Computed properties of Se3P3O8 (Pmm2)

Se3P3O8 was modelled from Se3S3O8 (Pmm2; itself made from S3O4 by substitution) by replacing S by P.

We optimised the atoms and lattice with plane-wave PBE+D3(BJ) in VASP, keeping the symmetry. For comparison we relaxed it with r2SCAN+D3(BJ) (VASP).

Computing times, on virtual CPUs of a shared server
Method | k-points | One run
PBE+D3(BJ) (VASP) | 6×4×6 | 3.3 min on 2 CPUs
r2SCAN+D3(BJ) (VASP) | 6×4×6 | 3.1 min on 8 CPUs
One run is the wall time to compute the 14-atom cell from scratch, at fixed geometry with those k-points, plus any analysis of its bands, orbitals and charges, which differs between methods.

A machine-learned potential finds that this structure, once disturbed, distorts and gains at least 269 meV per atom. The density of states is a broadened average over interpolated bands, and can be 20% or more from the value at the Fermi level itself. The formation energy's elemental references include orthorhombic P.

The crystal is orthorhombic (Pmm2). Its primitive cell in fractional coordinates:
a, b, c = 4.985, 7.641, 5.843 Å; α, β, γ = 90°, 90°, 90°
O 0.2718 0.1551 0.263
O 0.2741 0.8488 0.7559
O 0.7259 0.1512 0.7559
O 0.7282 0.8449 0.263
O 0.7259 0.8488 0.7559
O 0.7282 0.1551 0.263
O 0.2718 0.8449 0.263
O 0.2741 0.1512 0.7559
P 0.5 0 0.2038
P 0.5 0 0.8147
P 0 0.5 0.7962
Se 0 0.1622 0.4878
Se 0 0.8378 0.4878
Se 0 0.5 0.134

Formation energy (eV/atom): PBE+D3(BJ) gives −0.657
Volume per atom (Å³): PBE+D3(BJ) gives 15.90, r2SCAN+D3(BJ) gives 15.71
Density of states within 0.4 eV of E_F (states/eV per atom): PBE+D3(BJ) gives 0.23, r2SCAN+D3(BJ) gives 0.19

It has no band gap in PBE+D3(BJ), and the states at the Fermi level are mainly O p.